Relaxed structures: AlSb

In AlSb, one Al atom in 27 was replaced by Hf or W. All runs used one cell of 54 atoms, in which the atoms and the lattice relaxed.

Hf substituting for Al in AlSb (F-43m), 1 in 27, spin-polarized, relaxed in r2SCAN:
{"group": "F-43m", "cell": {"a": 18.583}, "sites": [["Al", "16e", 0.1665, 0.1665, 0.3335], ["Al", "16e", 0.1667, 0.1667, 0.6667], ["Al", "24f", 0, 0, 0.3334], ["Al", "48h", 0.0003, 0.1677, 0.8323], ["Hf", "4a", 0, 0, 0], ["Sb", "4d", 0.25, 0.25, 0.75], ["Sb", "16e", 0.0833, 0.0833, 0.4167], ["Sb", "16e", 0.0866, 0.0866, 0.0866], ["Sb", "24g", 0.0835, 0.25, 0.25], ["Sb", "48h", 0.0833, 0.0833, 0.7498]]}

Hf substituting for Al in AlSb (F-43m), 1 in 27, spin-polarized, relaxed in PBEsol:
{"group": "F-43m", "cell": {"a": 18.517}, "sites": [["Al", "16e", 0.1665, 0.1665, 0.3335], ["Al", "16e", 0.1667, 0.1667, 0.6667], ["Al", "24f", 0, 0, 0.3334], ["Al", "48h", 0.0005, 0.1677, 0.8323], ["Hf", "4a", 0, 0, 0], ["Sb", "4d", 0.25, 0.25, 0.75], ["Sb", "16e", 0.0833, 0.0833, 0.4167], ["Sb", "16e", 0.0863, 0.0863, 0.0863], ["Sb", "24g", 0.0836, 0.25, 0.25], ["Sb", "48h", 0.0833, 0.0833, 0.7498]]}

W substituting for Al in AlSb (F-43m), 1 in 27, spin-polarized, relaxed in r2SCAN:
{"group": "F-43m", "cell": {"a": 18.541}, "sites": [["Al", "16e", 0.1666, 0.1666, 0.3334], ["Al", "16e", 0.1667, 0.1667, 0.6667], ["Al", "24f", 0, 0, 0.3334], ["Al", "48h", 0.0005, 0.167, 0.833], ["Sb", "4d", 0.25, 0.25, 0.75], ["Sb", "16e", 0.0826, 0.0826, 0.0826], ["Sb", "16e", 0.0833, 0.0833, 0.4167], ["Sb", "24g", 0.0835, 0.25, 0.25], ["Sb", "48h", 0.0834, 0.0834, 0.7498], ["W", "4a", 0, 0, 0]]}

W substituting for Al in AlSb (F-43m), 1 in 27, spin-polarized, relaxed in PBEsol (doubtful):
{"group": "F-43m", "cell": {"a": 18.479}, "sites": [["Al", "16e", 0.1666, 0.1666, 0.3334], ["Al", "16e", 0.1667, 0.1667, 0.6667], ["Al", "24f", 0, 0, 0.3334], ["Al", "48h", 0.0004, 0.1669, 0.8331], ["Sb", "4d", 0.25, 0.25, 0.75], ["Sb", "16e", 0.0828, 0.0828, 0.0828], ["Sb", "16e", 0.0833, 0.0833, 0.4167], ["Sb", "24g", 0.0835, 0.25, 0.25], ["Sb", "48h", 0.0833, 0.0833, 0.7499], ["W", "4a", 0, 0, 0]]}
